Relaxed structures: B3P2As

In B3P2As, one B atom in 12 (site 2 of 4) was replaced by Be, Si or Ge. All runs used one cell of 24 atoms, in which the atoms and the lattice relaxed.

Be substituting for B (site 2 of 4) in B3P2As (Pmm2), 1 in 12, relaxed in r2SCAN (VASP):
24
Lattice="-3.2836 0.0023 -4.6651 3.2836 0.0023 -4.6651 0 -9.8226 0.005" pbc="T T T"
B 0.01 -9.796 -9.291
B -1.642 -8.253 -6.961
B 1.642 -8.229 -6.966
B -1.642 -4.909 -6.951
B 1.642 -4.934 -6.95
B -1.642 -1.563 -6.94
Be 1.642 -1.561 -6.946
P 0.008 -8.211 -5.838
P 0.006 -4.915 -5.848
P -0.057 -1.605 -5.772
B 0 -6.56 -4.747
B -0.014 -3.282 -4.736
B -0.01 -9.798 -4.626
P -1.642 -9.744 -3.522
As -1.642 -6.568 -3.516
As 1.642 -6.572 -3.509
As -1.642 -3.309 -3.515
As 1.642 -3.245 -3.501
P 1.642 -0.001 -3.481
P -0.008 -8.214 -1.173
P -0.006 -4.917 -1.183
P 0.057 -1.607 -1.107
B 0 -6.562 -0.082
B 0.014 -3.284 -0.071

Be substituting for B (site 2 of 4) in B3P2As (Pmm2), 1 in 12, relaxed in PBEsol (VASP):
24
Lattice="-3.275 0.0023 -4.6534 3.275 0.0023 -4.6534 0 -9.7957 0.005" pbc="T T T"
B 0.009 -9.769 -9.267
B -1.637 -8.233 -6.942
B 1.637 -8.207 -6.946
B -1.637 -4.895 -6.932
B 1.637 -4.922 -6.93
B -1.637 -1.557 -6.923
Be 1.637 -1.554 -6.928
P 0.008 -8.191 -5.824
P 0.006 -4.901 -5.832
P -0.057 -1.598 -5.757
B 0 -6.543 -4.737
B -0.013 -3.272 -4.726
B -0.009 -9.771 -4.614
P -1.637 -9.718 -3.515
As -1.637 -6.552 -3.507
As 1.637 -6.555 -3.499
As -1.637 -3.297 -3.504
As 1.637 -3.234 -3.492
P 1.637 -0.002 -3.475
P -0.008 -8.194 -1.17
P -0.006 -4.904 -1.179
P 0.057 -1.601 -1.104
B 0 -6.545 -0.084
B 0.013 -3.275 -0.073

Si substituting for B (site 2 of 4) in B3P2As (Pmm2), 1 in 12, relaxed in r2SCAN (VASP):
24
Lattice="-3.3094 0.0106 -4.6407 3.3094 0.0106 -4.6407 0 -9.9841 0.0224" pbc="T T T"
B -0.006 -9.902 -9.233
B -1.655 -8.366 -6.91
B 1.655 -8.316 -6.902
B -1.655 -4.989 -6.903
B 1.655 -5.046 -6.888
B -1.655 -1.567 -6.927
Si 1.655 -1.574 -6.92
P 0.007 -8.317 -5.798
P 0.006 -5.007 -5.809
P -0.143 -1.618 -5.676
B 0.001 -6.658 -4.712
B 0.007 -3.356 -4.716
B 0.006 -9.912 -4.592
P -1.655 -9.788 -3.523
As -1.655 -6.677 -3.488
As 1.655 -6.676 -3.48
As -1.655 -3.489 -3.538
As 1.655 -3.309 -3.467
P 1.655 -9.96 -3.433
P -0.007 -8.328 -1.158
P -0.006 -5.018 -1.168
P 0.143 -1.629 -1.035
B -0.001 -6.668 -0.071
B -0.007 -3.366 -0.075

Si substituting for B (site 2 of 4) in B3P2As (Pmm2), 1 in 12, relaxed in PBEsol (VASP):
24
Lattice="-3.3016 0.0107 -4.6277 3.3016 0.0107 -4.6277 0 -9.9651 0.0228" pbc="T T T"
B -0.008 -9.881 -9.206
B -1.651 -8.352 -6.889
B 1.651 -8.3 -6.879
B -1.651 -4.979 -6.882
B 1.651 -5.039 -6.865
B -1.651 -1.561 -6.91
Si 1.651 -1.567 -6.899
P 0.007 -8.302 -5.783
P 0.006 -4.998 -5.793
P -0.152 -1.613 -5.652
B 0.001 -6.646 -4.702
B 0.008 -3.349 -4.706
B 0.008 -9.892 -4.578
P -1.651 -9.759 -3.519
As -1.651 -6.667 -3.479
As 1.651 -6.665 -3.47
As -1.651 -3.49 -3.53
As 1.651 -3.3 -3.456
P 1.651 -9.941 -3.425
P -0.007 -8.313 -1.155
P -0.006 -5.009 -1.165
P 0.152 -1.624 -1.024
B -0.001 -6.657 -0.074
B -0.008 -3.36 -0.078

Ge substituting for B (site 2 of 4) in B3P2As (Pmm2), 1 in 12, relaxed in r2SCAN (VASP):
24
Lattice="-3.3168 0.0071 -4.6541 3.3168 0.0071 -4.6541 0 -10.0096 0.015" pbc="T T T"
B -0.002 -9.923 -9.263
B -1.658 -8.392 -6.939
B 1.658 -8.331 -6.932
B 1.658 -5.078 -6.917
B -1.658 -5.007 -6.931
B -1.658 -1.576 -6.944
Ge 1.658 -1.589 -6.947
P 0.011 -8.34 -5.822
P 0.009 -5.027 -5.832
P -0.182 -1.626 -5.657
B 0.002 -6.679 -4.731
B 0.005 -3.378 -4.729
B 0.002 -9.93 -4.608
P -1.658 -9.769 -3.562
As -1.658 -3.547 -3.574
P 1.658 -9.986 -3.453
As -1.658 -6.697 -3.511
As 1.658 -6.694 -3.501
As 1.658 -3.317 -3.482
P -0.011 -8.347 -1.168
P -0.009 -5.034 -1.178
P 0.182 -1.633 -1.003
B -0.002 -6.686 -0.077
B -0.005 -3.385 -0.075

Ge substituting for B (site 2 of 4) in B3P2As (Pmm2), 1 in 12, relaxed in PBEsol (VASP):
24
Lattice="-3.3084 0.0073 -4.6413 3.3084 0.0073 -4.6413 0 -9.9899 0.0155" pbc="T T T"
B -0.005 -9.902 -9.236
B -1.654 -8.377 -6.918
B 1.654 -8.313 -6.91
B 1.654 -5.071 -6.894
B -1.654 -4.996 -6.911
B -1.654 -1.57 -6.928
Ge 1.654 -1.582 -6.927
P 0.011 -8.325 -5.807
P 0.009 -5.017 -5.816
P -0.189 -1.621 -5.633
B 0.002 -6.667 -4.72
B 0.007 -3.371 -4.719
B 0.005 -9.909 -4.595
P -1.654 -9.74 -3.558
As -1.654 -3.548 -3.566
As -1.654 -6.686 -3.502
As 1.654 -6.683 -3.49
As 1.654 -3.309 -3.471
P 1.654 -9.967 -3.443
P -0.011 -8.332 -1.165
P -0.009 -5.025 -1.175
P 0.189 -1.628 -0.992
B -0.002 -6.674 -0.079
B -0.007 -3.378 -0.078
